Relaxed structures: Zn3SSe2

A uniaxial stress strained Zn3SSe2 along [1-100]. Positive strain is tensile. Indices refer to the conventional cell of the ordered crystal (P3m1). On the cubic axes of the simpler crystal in which S and Se aren't told apart, [1-100] is of the type <211>. The atoms and the rest of the lattice relaxed, so that the only stress is the imposed one.

Zn3SSe2 (P3m1), relaxed in PBEsol (VASP):
{"group": "P3m1", "cell": {"a": 3.921, "c": 9.61}, "sites": [["S", "1a", 0, 0, 0.2513], ["Se", "1b", "1/3", "2/3", 0.5781], ["Se", "1c", "2/3", "1/3", 0.9202], ["Zn", "1a", 0, 0, 0.0098], ["Zn", "1b", "1/3", "2/3", 0.3237], ["Zn", "1c", "2/3", "1/3", 0.6669]]}

Zn3SSe2 (P3m1), -0.5% uniaxial strain along [1-100], relaxed in PBEsol (VASP):
{"group": "Cm", "cell": {"a": 6.757, "b": 3.929, "c": 9.619, "beta": 90.17}, "sites": [["S", "2a", 0.4997, 0.5, 0.7489], ["Se", "2a", 0.1663, 0.5, 0.0799], ["Se", "2a", 0.3331, 0, 0.4221], ["Zn", "2a", 0.0002, 0, 0.99], ["Zn", "2a", 0.1671, 0.5, 0.333], ["Zn", "2a", 0.3335, 0, 0.6761]]}

Zn3SSe2 (P3m1), -0.5% uniaxial strain along [1-100], relaxed in LDA (CP2K):
{"group": "Cm", "cell": {"a": 6.697, "b": 3.893, "c": 9.533, "beta": 90.16}, "sites": [["S", "2a", 0.4996, 0.5, 0.7488], ["Se", "2a", 0.1663, 0.5, 0.0798], ["Se", "2a", 0.3332, 0, 0.4222], ["Zn", "2a", 0.0003, 0, 0.9899], ["Zn", "2a", 0.1672, 0.5, 0.3328], ["Zn", "2a", 0.3334, 0, 0.6764]]}

Zn3SSe2 (P3m1), +0.5% uniaxial strain along [1-100], relaxed in PBEsol (VASP):
{"group": "Cm", "cell": {"a": 6.825, "b": 3.913, "c": 9.6, "beta": 90.17}, "sites": [["S", "2a", 0.4997, 0.5, 0.7486], ["Se", "2a", 0.1664, 0.5, 0.4218], ["Se", "2a", 0.333, 0, 0.0796], ["Zn", "2a", 0.0002, 0, 0.9904], ["Zn", "2a", 0.1669, 0.5, 0.6764], ["Zn", "2a", 0.3337, 0, 0.3333]]}

Zn3SSe2 (P3m1), +0.5% uniaxial strain along [1-100], relaxed in LDA (CP2K):
{"group": "Cm", "cell": {"a": 6.764, "b": 3.878, "c": 9.514, "beta": 90.16}, "sites": [["S", "2a", 0.4997, 0.5, 0.7485], ["Se", "2a", 0.1664, 0.5, 0.4219], ["Se", "2a", 0.333, 0, 0.0795], ["Zn", "2a", 0.0003, 0, 0.9902], ["Zn", "2a", 0.1669, 0.5, 0.6767], ["Zn", "2a", 0.3337, 0, 0.3332]]}

Zn3SSe2 (P3m1), +1% uniaxial strain along [1-100], relaxed in PBEsol (VASP):
{"group": "Cm", "cell": {"a": 6.859, "b": 3.906, "c": 9.591, "beta": 90.32}, "sites": [["S", "2a", 0.4995, 0.5, 0.7485], ["Se", "2a", 0.1662, 0.5, 0.4216], ["Se", "2a", 0.3327, 0, 0.0795], ["Zn", "2a", 0.0005, 0, 0.9905], ["Zn", "2a", 0.1671, 0.5, 0.6765], ["Zn", "2a", 0.3341, 0, 0.3334]]}

Zn3SSe2 (P3m1), +1% uniaxial strain along [1-100], relaxed in LDA (CP2K):
{"group": "Cm", "cell": {"a": 6.798, "b": 3.87, "c": 9.504, "beta": 90.32}, "sites": [["S", "2a", 0.4994, 0.5, 0.7484], ["Se", "2a", 0.1662, 0.5, 0.4217], ["Se", "2a", 0.3327, 0, 0.0794], ["Zn", "2a", 0.0006, 0, 0.9904], ["Zn", "2a", 0.167, 0.5, 0.6768], ["Zn", "2a", 0.3341, 0, 0.3333]]}

Zn3SSe2 (P3m1), +1% uniaxial strain along [1-100], other dimensions held, relaxed in PBEsol (VASP):
{"group": "Cm", "cell": {"a": 6.859, "b": 3.921, "c": 9.61, "beta": 90.0}, "sites": [["S", "2a", 0.4996, 0.5, 0.7486], ["Se", "2a", 0.1661, 0.5, 0.4216], ["Se", "2a", 0.3326, 0, 0.0795], ["Zn", "2a", 0.0005, 0, 0.9906], ["Zn", "2a", 0.1672, 0.5, 0.6764], ["Zn", "2a", 0.334, 0, 0.3334]]}

Zn3SSe2 (P3m1), +1% uniaxial strain along [1-100], other dimensions held, relaxed in LDA (CP2K):
{"group": "Cm", "cell": {"a": 6.798, "b": 3.886, "c": 9.524, "beta": 90.0}, "sites": [["S", "2a", 0.4995, 0.5, 0.7485], ["Se", "2a", 0.1661, 0.5, 0.4217], ["Se", "2a", 0.3326, 0, 0.0793], ["Zn", "2a", 0.0005, 0, 0.9904], ["Zn", "2a", 0.1672, 0.5, 0.6767], ["Zn", "2a", 0.3341, 0, 0.3333]]}
